Relaxed structures: Mn2Pd3Cu

In Mn2Pd3Cu, every Pd atom was replaced by Ni, Pt or Au. Each began in the structure of Mn2Pd3Cu, and the atoms and the lattice relaxed within its symmetry.

Mn2Pd3Cu (P4/mmm), spin-polarized, relaxed in PBEsol (our DFT code):
{"group": "P4/mmm", "cell": {"a": 2.791, "c": 10.475}, "sites": [["Cu", "1b", 0, 0, 0.5], ["Mn", "2g", 0, 0, 0.1713], ["Pd", "1c", 0.5, 0.5, 0], ["Pd", "2h", 0.5, 0.5, 0.3386]]}

Mn2Pd3Cu (P4/mmm), spin-polarized, relaxed in BEEF-vdW (VASP):
{"group": "P4/mmm", "cell": {"a": 2.936, "c": 10.374}, "sites": [["Cu", "1b", 0, 0, 0.5], ["Mn", "2g", 0, 0, 0.1721], ["Pd", "1c", 0.5, 0.5, 0], ["Pd", "2h", 0.5, 0.5, 0.3395]]}

Mn2Pd3Cu (P4/mmm), spin-polarized, relaxed in r2SCAN (our DFT code) (doubtful: it relaxed to a cell whose proportions differ from the given one's by over 8%):
{"group": "P4/mmm", "cell": {"a": 2.925, "c": 10.036}, "sites": [["Cu", "1b", 0, 0, 0.5], ["Mn", "2g", 0, 0, 0.174], ["Pd", "1c", 0.5, 0.5, 0], ["Pd", "2h", 0.5, 0.5, 0.343]]}

Mn2Pd3Cu (P4/mmm), spin-polarized, relaxed in HSE06 (our DFT code) (doubtful: it relaxed to a cell whose proportions differ from the given one's by over 8%):
{"group": "P4/mmm", "cell": {"a": 3.001, "c": 9.851}, "sites": [["Cu", "1b", 0, 0, 0.5], ["Mn", "2g", 0, 0, 0.1754], ["Pd", "1c", 0.5, 0.5, 0], ["Pd", "2h", 0.5, 0.5, 0.3438]]}

Mn2Pd3Cu (P4/mmm), spin-polarized, relaxed in HSEsol (our DFT code) (doubtful: it relaxed to a cell whose proportions differ from the given one's by over 8%):
{"group": "P4/mmm", "cell": {"a": 2.96, "c": 9.758}, "sites": [["Cu", "1b", 0, 0, 0.5], ["Mn", "2g", 0, 0, 0.1754], ["Pd", "1c", 0.5, 0.5, 0], ["Pd", "2h", 0.5, 0.5, 0.3442]]}

Mn2Ni3Cu (P4/mmm), spin-polarized, relaxed in BEEF-vdW (VASP):
{"group": "P4/mmm", "cell": {"a": 2.582, "c": 10.596}, "sites": [["Cu", "1b", 0, 0, 0.5], ["Mn", "2g", 0, 0, 0.1688], ["Ni", "1c", 0.5, 0.5, 0], ["Ni", "2h", 0.5, 0.5, 0.3339]]}

Mn2Ni3Cu (started in P4/mmm), spin-polarized, relaxed in r2SCAN (our DFT code):
{"group": "P4/nmm", "origin": 2, "cell": {"a": 3.663, "c": 10.315}, "sites": [["Cu", "2c", 0.25, 0.25, 0.5], ["Mn", "2c", 0.25, 0.25, 0.1705], ["Mn", "2c", 0.25, 0.25, 0.8286], ["Ni", "2a", 0.25, 0.75, 0], ["Ni", "4f", 0.25, 0.75, 0.3394]]}

Mn2Ni3Cu (started in P4/mmm), spin-polarized, relaxed in HSEsol (our DFT code) (doubtful: it relaxed to a cell whose proportions differ from the given one's by over 8%):
{"group": "P4/nmm", "origin": 2, "cell": {"a": 3.921, "c": 9.201}, "sites": [["Cu", "2c", 0.25, 0.25, 0.5], ["Mn", "2c", 0.25, 0.25, 0.1751], ["Mn", "2c", 0.25, 0.25, 0.825], ["Ni", "2a", 0.25, 0.75, 0], ["Ni", "4f", 0.25, 0.75, 0.3455]]}

Mn2Pt3Cu (P4/mmm), spin-polarized, relaxed in BEEF-vdW (VASP):
{"group": "P4/mmm", "cell": {"a": 2.832, "c": 11.003}, "sites": [["Cu", "1b", 0, 0, 0.5], ["Mn", "2g", 0, 0, 0.1697], ["Pt", "1c", 0.5, 0.5, 0], ["Pt", "2h", 0.5, 0.5, 0.3359]]}

Mn2Pt3Cu (P4/mmm), spin-polarized, relaxed in r2SCAN (our DFT code):
{"group": "P4/mmm", "cell": {"a": 2.815, "c": 10.829}, "sites": [["Cu", "1b", 0, 0, 0.5], ["Mn", "2g", 0, 0, 0.1715], ["Pt", "1c", 0.5, 0.5, 0], ["Pt", "2h", 0.5, 0.5, 0.3395]]}

Mn2Pt3Cu (P4/mmm), spin-polarized, relaxed in HSEsol (our DFT code):
{"group": "P4/mmm", "cell": {"a": 2.817, "c": 10.745}, "sites": [["Cu", "1b", 0, 0, 0.5], ["Mn", "2g", 0, 0, 0.173], ["Pt", "1c", 0.5, 0.5, 0], ["Pt", "2h", 0.5, 0.5, 0.341]]}

Mn2Au3Cu (P4/mmm), spin-polarized, relaxed in BEEF-vdW (VASP):
{"group": "P4/mmm", "cell": {"a": 3.023, "c": 10.835}, "sites": [["Au", "1c", 0.5, 0.5, 0], ["Au", "2h", 0.5, 0.5, 0.34], ["Cu", "1b", 0, 0, 0.5], ["Mn", "2g", 0, 0, 0.1718]]}

Mn2Au3Cu (P4/mmm), spin-polarized, relaxed in r2SCAN (our DFT code):
{"group": "P4/mmm", "cell": {"a": 2.989, "c": 10.595}, "sites": [["Au", "1c", 0.5, 0.5, 0], ["Au", "2h", 0.5, 0.5, 0.3431], ["Cu", "1b", 0, 0, 0.5], ["Mn", "2g", 0, 0, 0.1735]]}

Mn2Au3Cu (P4/mmm), spin-polarized, relaxed in HSEsol (our DFT code) (doubtful: it relaxed to a cell whose proportions differ from the given one's by over 8%):
{"group": "P4/mmm", "cell": {"a": 3.184, "c": 9.327}, "sites": [["Au", "1c", 0.5, 0.5, 0], ["Au", "2h", 0.5, 0.5, 0.3454], ["Cu", "1b", 0, 0, 0.5], ["Mn", "2g", 0, 0, 0.1748]]}

Mn2Ni3Cu (P4/mmm), held on the lattice of Mn2Pd3Cu, spin-polarized, relaxed in PBEsol (our DFT code):
{"group": "P4/mmm", "cell": {"a": 2.791, "c": 10.474}, "sites": [["Cu", "1b", 0, 0, 0.5], ["Mn", "2g", 0, 0, 0.1706], ["Ni", "1c", 0.5, 0.5, 0], ["Ni", "2h", 0.5, 0.5, 0.3361]]}

Mn2Ni3Cu (P4/mmm), held on the lattice of Mn2Pd3Cu, spin-polarized, relaxed in BEEF-vdW (VASP):
{"group": "P4/mmm", "cell": {"a": 2.937, "c": 10.37}, "sites": [["Cu", "1b", 0, 0, 0.5], ["Mn", "2g", 0, 0, 0.172], ["Ni", "1c", 0.5, 0.5, 0], ["Ni", "2h", 0.5, 0.5, 0.3384]]}

Mn2Ni3Cu (P4/mmm), held on the lattice of Mn2Pd3Cu, spin-polarized, relaxed in r2SCAN (our DFT code) (doubtful: it relaxed to a cell whose proportions differ from the given one's by over 8%):
{"group": "P4/mmm", "cell": {"a": 2.926, "c": 10.028}, "sites": [["Cu", "1b", 0, 0, 0.5], ["Mn", "2g", 0, 0, 0.1764], ["Ni", "1c", 0.5, 0.5, 0], ["Ni", "2h", 0.5, 0.5, 0.3488]]}

Mn2Ni3Cu (started in P4/mmm), held on the lattice of Mn2Pd3Cu, spin-polarized, relaxed in HSEsol (our DFT code) (doubtful: it relaxed to a cell whose proportions differ from the given one's by over 8%):
{"group": "P4/nmm", "origin": 2, "cell": {"a": 4.186, "c": 9.756}, "sites": [["Cu", "2c", 0.25, 0.25, 0.5], ["Mn", "2c", 0.25, 0.25, 0.1784], ["Mn", "2c", 0.25, 0.25, 0.8214], ["Ni", "2a", 0.25, 0.75, 0], ["Ni", "4f", 0.25, 0.75, 0.3508]]}
